Relaxed structures: CrTiCN

Biaxial strain was applied to CrTiCN in the (001) plane. Positive strain is tensile. Indices refer to the conventional cell of the ordered crystal (Cm). On the hexagonal axes of the simpler crystal in which C and N aren't told apart, (001) is of the type {0001}. The atoms and the rest of the lattice relaxed, so that the only stress is the imposed one.

CrTiCN (Cm), -1.5% biaxial strain in the (001) plane, spin-polarized, relaxed in PBEsol (VASP):
{"group": "Pm", "cell": {"a": 4.986, "b": 2.947, "c": 5.074, "beta": 109.51}, "sites": [["C", "1a", 0.2549, 0, 0.7619], ["C", "1b", 0.7551, 0.5, 0.7623], ["Cr", "1a", 0.9957, 0, 0.9896], ["Cr", "1b", 0.4947, 0.5, 0.9897], ["N", "1a", 0.7486, 0, 0.2463], ["N", "1b", 0.2487, 0.5, 0.2464], ["Ti", "1a", 0.5012, 0, 0.5021], ["Ti", "1b", 0.001, 0.5, 0.5017]]}

CrTiCN (Cm), -0.75% biaxial strain in the (001) plane, spin-polarized, relaxed in PBEsol (VASP):
{"group": "Pm", "cell": {"a": 5.024, "b": 2.969, "c": 5.058, "beta": 109.76}, "sites": [["C", "1a", 0.2549, 0, 0.7618], ["C", "1b", 0.755, 0.5, 0.762], ["Cr", "1a", 0.9958, 0, 0.99], ["Cr", "1b", 0.4953, 0.5, 0.99], ["N", "1a", 0.7486, 0, 0.2463], ["N", "1b", 0.2487, 0.5, 0.2464], ["Ti", "1a", 0.5009, 0, 0.5019], ["Ti", "1b", 0.0008, 0.5, 0.5017]]}

CrTiCN (Cm), +0.75% biaxial strain in the (001) plane, spin-polarized, relaxed in PBEsol (VASP):
{"group": "Cm", "cell": {"a": 5.1, "b": 3.014, "c": 5.028, "beta": 110.2}, "sites": [["C", "2a", 0.2452, 0.5, 0.2385], ["Cr", "2a", 0.0041, 0, 0.0094], ["N", "2a", 0.2513, 0, 0.7537], ["Ti", "2a", 0.4994, 0, 0.4985]]}

CrTiCN (Cm), +1.5% biaxial strain in the (001) plane, spin-polarized, relaxed in PBEsol (VASP):
{"group": "Cm", "cell": {"a": 5.138, "b": 3.036, "c": 5.014, "beta": 110.42}, "sites": [["C", "2a", 0.2452, 0.5, 0.2387], ["Cr", "2a", 0.0039, 0, 0.009], ["N", "2a", 0.2512, 0, 0.7537], ["Ti", "2a", 0.4996, 0, 0.4986]]}

CrTiCN (Cm), +1.5% biaxial strain in the (001) plane, other dimensions held, spin-polarized, relaxed in PBEsol (VASP):
{"group": "Cm", "cell": {"a": 5.138, "b": 3.036, "c": 5.052, "beta": 110.25}, "sites": [["C", "2a", 0.2453, 0.5, 0.2388], ["Cr", "2a", 0.0044, 0, 0.0097], ["N", "2a", 0.2509, 0, 0.753], ["Ti", "2a", 0.4995, 0, 0.4985]]}
